Relaxed structures: NaLi2P

In NaLi2P, every P atom was replaced by As or Sb. Each began in the structure of NaLi2P, and the atoms and the lattice relaxed within its symmetry.

NaLi2P (R3m), relaxed in HSE06 (VASP):
{"group": "R3m", "cell": {"a": 4.254, "c": 14.794}, "sites": [["Li", "3a", 0, 0, 0.53], ["Li", "3a", 0, 0, 0.8173], ["Na", "3a", 0, 0, 0.9996], ["P", "3a", 0, 0, 0.1951]]}

NaLi2As (R3m), relaxed in HSE06 (VASP):
{"group": "R3m", "cell": {"a": 4.383, "c": 15.052}, "sites": [["As", "3a", 0, 0, 0.8036], ["Li", "3a", 0, 0, 0.1838], ["Li", "3a", 0, 0, 0.4697], ["Na", "3a", 0, 0, 0.0008]]}

NaLi2Sb (R3m), relaxed in HSE06 (VASP):
{"group": "R3m", "cell": {"a": 4.715, "c": 15.597}, "sites": [["Li", "3a", 0, 0, 0.1857], ["Li", "3a", 0, 0, 0.471], ["Na", "3a", 0, 0, 0.0014], ["Sb", "3a", 0, 0, 0.7998]]}

NaLi2As (R3m), held on the lattice of NaLi2P, relaxed in r2SCAN (VASP):
{"group": "R3m", "cell": {"a": 4.259, "c": 14.717}, "sites": [["As", "3a", 0, 0, 0.1982], ["Li", "3a", 0, 0, 0.532], ["Li", "3a", 0, 0, 0.8133], ["Na", "3a", 0, 0, 0.9986]]}

NaLi2As (R3m), held on the lattice of NaLi2P, relaxed in PBEsol (Quantum ESPRESSO):
{"group": "R3m", "cell": {"a": 4.25, "c": 14.703}, "sites": [["As", "3a", 0, 0, 0.1987], ["Li", "3a", 0, 0, 0.5323], ["Li", "3a", 0, 0, 0.8118], ["Na", "3a", 0, 0, 0.9992]]}

NaLi2As (R3m), held on the lattice of NaLi2P, relaxed in HSE06 (VASP):
{"group": "R3m", "cell": {"a": 4.254, "c": 14.795}, "sites": [["As", "3a", 0, 0, 0.8023], ["Li", "3a", 0, 0, 0.1863], ["Li", "3a", 0, 0, 0.4682], ["Na", "3a", 0, 0, 0.0011]]}
